Relaxed structures: SnGeSi4

In SnGeSi4, one Si atom in 16 (next to 4 Si) was replaced by Al, P or As. All runs used one cell of 24 atoms, in which the atoms and the lattice relaxed.

SnGeSi4 (P3m1), relaxed in r2SCAN (our DFT code):
{"group": "P3m1", "cell": {"a": 4.009, "c": 9.827}, "sites": [["Ge", "1b", "1/3", "2/3", 0.0916], ["Si", "1a", 0, 0, 0.17], ["Si", "1a", 0, 0, 0.4095], ["Si", "1b", "1/3", "2/3", 0.848], ["Si", "1c", "2/3", "1/3", 0.4831], ["Sn", "1c", "2/3", "1/3", 0.7477]]}

SnGeSi4 (P3m1), relaxed in AM05 (VASP):
{"group": "P3m1", "cell": {"a": 4.012, "c": 9.83}, "sites": [["Ge", "1b", "1/3", "2/3", 0.0922], ["Si", "1a", 0, 0, 0.1706], ["Si", "1a", 0, 0, 0.4098], ["Si", "1b", "1/3", "2/3", 0.848], ["Si", "1c", "2/3", "1/3", 0.4823], ["Sn", "1c", "2/3", "1/3", 0.7471]]}

SnGeSi4 (P3m1), relaxed in r2SCAN+rVV10 (our DFT code):
{"group": "P3m1", "cell": {"a": 3.999, "c": 9.804}, "sites": [["Ge", "1b", "1/3", "2/3", 0.0917], ["Si", "1a", 0, 0, 0.1699], ["Si", "1a", 0, 0, 0.4096], ["Si", "1b", "1/3", "2/3", 0.8481], ["Si", "1c", "2/3", "1/3", 0.4831], ["Sn", "1c", "2/3", "1/3", 0.7476]]}

Al substituting for Si (next to 4 Si) in SnGeSi4 (P3m1), 1 in 16, relaxed in r2SCAN (our DFT code):
{"group": "P3m1", "cell": {"a": 8.021, "c": 9.904}, "sites": [["Al", "1a", 0, 0, 0.4118], ["Ge", "1b", "1/3", "2/3", 0.0967], ["Ge", "3d", 0.333, 0.1665, 0.0898], ["Si", "1a", 0, 0, 0.1664], ["Si", "1b", "1/3", "2/3", 0.8566], ["Si", "1c", "2/3", "1/3", 0.4795], ["Si", "3d", 0.0032, 0.5016, 0.4115], ["Si", "3d", 0.1693, 0.3386, 0.4829], ["Si", "3d", 0.3349, 0.1674, 0.8482], ["Si", "3d", 0.5006, 0.0011, 0.1722], ["Sn", "1c", "2/3", "1/3", 0.7411], ["Sn", "3d", 0.1686, 0.3371, 0.7447]]}

Al substituting for Si (next to 4 Si) in SnGeSi4 (P3m1), 1 in 16, relaxed in PBE (our DFT code):
{"group": "P3m1", "cell": {"a": 8.082, "c": 9.977}, "sites": [["Al", "1a", 0, 0, 0.4121], ["Ge", "1b", "1/3", "2/3", 0.0972], ["Ge", "3d", 0.3328, 0.1664, 0.0901], ["Si", "1a", 0, 0, 0.1673], ["Si", "1b", "1/3", "2/3", 0.8566], ["Si", "1c", "2/3", "1/3", 0.4789], ["Si", "3d", 0.0034, 0.5017, 0.4117], ["Si", "3d", 0.1692, 0.3383, 0.482], ["Si", "3d", 0.3348, 0.1674, 0.8481], ["Si", "3d", 0.5006, 0.0013, 0.1729], ["Sn", "1c", "2/3", "1/3", 0.7407], ["Sn", "3d", 0.1686, 0.3373, 0.7442]]}

Al substituting for Si (next to 4 Si) in SnGeSi4 (P3m1), 1 in 16, relaxed in r2SCAN+rVV10 (our DFT code):
{"group": "P3m1", "cell": {"a": 8.0, "c": 9.88}, "sites": [["Al", "1a", 0, 0, 0.4119], ["Ge", "1b", "1/3", "2/3", 0.0969], ["Ge", "3d", 0.333, 0.1665, 0.0898], ["Si", "1a", 0, 0, 0.1662], ["Si", "1b", "1/3", "2/3", 0.8569], ["Si", "1c", "2/3", "1/3", 0.4794], ["Si", "3d", 0.0032, 0.5016, 0.4116], ["Si", "3d", 0.1693, 0.3386, 0.4829], ["Si", "3d", 0.3349, 0.1675, 0.8483], ["Si", "3d", 0.5006, 0.0012, 0.1722], ["Sn", "1c", "2/3", "1/3", 0.7408], ["Sn", "3d", 0.1686, 0.3372, 0.7445]]}

P substituting for Si (next to 4 Si) in SnGeSi4 (P3m1), 1 in 16, relaxed in r2SCAN (our DFT code):
{"group": "P3m1", "cell": {"a": 8.029, "c": 9.751}, "sites": [["Ge", "1b", "1/3", "2/3", 0.0897], ["Ge", "3d", 0.3329, 0.1664, 0.0952], ["P", "1a", 0, 0, 0.4117], ["Si", "1a", 0, 0, 0.1749], ["Si", "1b", "1/3", "2/3", 0.8429], ["Si", "1c", "2/3", "1/3", 0.4836], ["Si", "3d", 0.001, 0.5005, 0.1696], ["Si", "3d", 0.1677, 0.3354, 0.4796], ["Si", "3d", 0.3313, 0.1656, 0.8493], ["Si", "3d", 0.5001, 0.0003, 0.4095], ["Sn", "1c", "2/3", "1/3", 0.7511], ["Sn", "3d", 0.1656, 0.3313, 0.7455]]}

P substituting for Si (next to 4 Si) in SnGeSi4 (P3m1), 1 in 16, relaxed in PBE (our DFT code):
{"group": "P3m1", "cell": {"a": 8.099, "c": 9.825}, "sites": [["Ge", "1b", "1/3", "2/3", 0.0903], ["Ge", "3d", 0.333, 0.1665, 0.0954], ["P", "1a", 0, 0, 0.4119], ["Si", "1a", 0, 0, 0.1756], ["Si", "1b", "1/3", "2/3", 0.843], ["Si", "1c", "2/3", "1/3", 0.4829], ["Si", "3d", 0.0008, 0.5004, 0.1701], ["Si", "3d", 0.1679, 0.3359, 0.4792], ["Si", "3d", 0.3312, 0.1656, 0.849], ["Si", "3d", 0.5001, 0.0001, 0.4095], ["Sn", "1c", "2/3", "1/3", 0.7509], ["Sn", "3d", 0.1658, 0.3315, 0.7454]]}

P substituting for Si (next to 4 Si) in SnGeSi4 (P3m1), 1 in 16, relaxed in r2SCAN+rVV10 (our DFT code):
{"group": "P3m1", "cell": {"a": 8.008, "c": 9.722}, "sites": [["Ge", "1b", "1/3", "2/3", 0.0896], ["Ge", "3d", 0.3328, 0.1664, 0.0954], ["P", "1a", 0, 0, 0.4118], ["Si", "1a", 0, 0, 0.1748], ["Si", "1b", "1/3", "2/3", 0.8427], ["Si", "1c", "2/3", "1/3", 0.4836], ["Si", "3d", 0.001, 0.5005, 0.1694], ["Si", "3d", 0.1675, 0.3351, 0.4794], ["Si", "3d", 0.3312, 0.1656, 0.8496], ["Si", "3d", 0.5003, 0.0006, 0.4096], ["Sn", "1c", "2/3", "1/3", 0.7512], ["Sn", "3d", 0.1655, 0.3311, 0.7453]]}

As substituting for Si (next to 4 Si) in SnGeSi4 (P3m1), 1 in 16, relaxed in r2SCAN (our DFT code):
{"group": "P3m1", "cell": {"a": 8.055, "c": 9.793}, "sites": [["As", "1a", 0, 0, 0.4132], ["Ge", "1b", "1/3", "2/3", 0.0929], ["Ge", "3d", 0.334, 0.167, 0.0927], ["Si", "1a", 0, 0, 0.1674], ["Si", "1b", "1/3", "2/3", 0.848], ["Si", "1c", "2/3", "1/3", 0.4828], ["Si", "3d", 0.0004, 0.5002, 0.1696], ["Si", "3d", 0.1734, 0.3468, 0.4828], ["Si", "3d", 0.3324, 0.1662, 0.8473], ["Si", "3d", 0.5002, 0.0004, 0.409], ["Sn", "1c", "2/3", "1/3", 0.7487], ["Sn", "3d", 0.167, 0.334, 0.7475]]}

As substituting for Si (next to 4 Si) in SnGeSi4 (P3m1), 1 in 16, relaxed in PBE (our DFT code):
{"group": "P3m1", "cell": {"a": 8.14, "c": 9.856}, "sites": [["As", "1a", 0, 0, 0.4134], ["Ge", "1b", "1/3", "2/3", 0.0942], ["Ge", "3d", 0.3345, 0.1673, 0.093], ["Si", "1a", 0, 0, 0.1668], ["Si", "1b", "1/3", "2/3", 0.8486], ["Si", "1c", "2/3", "1/3", 0.4815], ["Si", "3d", 0.0006, 0.5003, 0.1694], ["Si", "3d", 0.1739, 0.3477, 0.4828], ["Si", "3d", 0.3329, 0.1664, 0.847], ["Si", "3d", 0.5003, 0.0006, 0.4087], ["Sn", "1c", "2/3", "1/3", 0.7481], ["Sn", "3d", 0.1672, 0.3343, 0.7482]]}

As substituting for Si (next to 4 Si) in SnGeSi4 (P3m1), 1 in 16, relaxed in AM05 (VASP):
{"group": "P3m1", "cell": {"a": 8.07, "c": 9.783}, "sites": [["As", "1a", 0, 0, 0.414], ["Ge", "1b", "1/3", "2/3", 0.0942], ["Ge", "3d", 0.3342, 0.1671, 0.0933], ["Si", "1a", 0, 0, 0.1676], ["Si", "1b", "1/3", "2/3", 0.8484], ["Si", "1c", "2/3", "1/3", 0.4814], ["Si", "3d", 0.0003, 0.5002, 0.1698], ["Si", "3d", 0.1736, 0.3471, 0.4821], ["Si", "3d", 0.3325, 0.1663, 0.8472], ["Si", "3d", 0.5004, 0.0008, 0.4092], ["Sn", "1c", "2/3", "1/3", 0.7479], ["Sn", "3d", 0.1671, 0.3342, 0.7473]]}

As substituting for Si (next to 4 Si) in SnGeSi4 (P3m1), 1 in 16, relaxed in r2SCAN+rVV10 (our DFT code):
{"group": "P3m1", "cell": {"a": 8.034, "c": 9.766}, "sites": [["As", "1a", 0, 0, 0.4134], ["Ge", "1b", "1/3", "2/3", 0.0928], ["Ge", "3d", 0.3339, 0.1669, 0.0928], ["Si", "1a", 0, 0, 0.1673], ["Si", "1b", "1/3", "2/3", 0.848], ["Si", "1c", "2/3", "1/3", 0.4829], ["Si", "3d", 0.0003, 0.5002, 0.1694], ["Si", "3d", 0.1733, 0.3465, 0.4827], ["Si", "3d", 0.3323, 0.1662, 0.8476], ["Si", "3d", 0.5003, 0.0006, 0.409], ["Sn", "1c", "2/3", "1/3", 0.7488], ["Sn", "3d", 0.167, 0.3339, 0.7474]]}
